Computed properties of Sn2SrCaNb4O12 (I4/mmm)

This crystal was derived from BaSrTi2O6 (P4/mmm; itself made from SrTiO3 by substitution) by replacing 50% of the Sr by Ca in an ordered pattern, then replacing Ba by Sn, then replacing Ti by Nb.

We optimised the atoms and lattice with plane-wave LDA, keeping the symmetry. For comparison we relaxed it with the machine-learned potential MACE-MPA-0.

Computing times, on virtual CPUs of a shared Intel Xeon (Granite Rapids) server
Method | k-points | One run
LDA | 6×6×6 | 45 s on 1 CPU
r2SCAN | 6×6×6 | 85 s on 1 CPU
MACE-MPA-0 | n/a | 1.1 s on 1 CPU
One run is the wall time to compute the 20-atom cell from scratch, at fixed geometry with those k-points, plus any analysis of its bands, orbitals and charges, which differs between methods.

A machine-learned potential finds that this structure, once disturbed, distorts and gains at least 24 meV per atom. The density of states is a broadened average over interpolated bands, and can be 20% or more from the value at the Fermi level itself.

{"space_group": "I4/mmm (No. 139)", "abc_angstrom": [5.649, 5.649, 15.922], "angles": [90, 90, 90], "sites": [["O", "16m", 0.2418, 0.2418, 0.1203], ["O", "4d", 0, 0.5, 0.25], ["O", "4c", 0, 0.5, 0], ["Nb", "8g", 0, 0.5, 0.124], ["Ca", "2a", 0, 0, 0], ["Sr", "2b", 0, 0, 0.5], ["Sn", "4e", 0, 0, 0.2241]]}

Formation energy (eV/atom): LDA gives −2.685, MACE-MPA-0 gives −2.435
Volume per atom (Å³): LDA gives 12.70, MACE-MPA-0 gives 13.58
Density of states within 0.4 eV of E_F (states/eV per atom): LDA gives 0.30

It has no band gap in LDA, and the states at the Fermi level are mainly Nb d.

At 0 K, MACE-MPA-0 finds it unstable, with imaginary vibration at the zone centre (down to 130i cm⁻¹).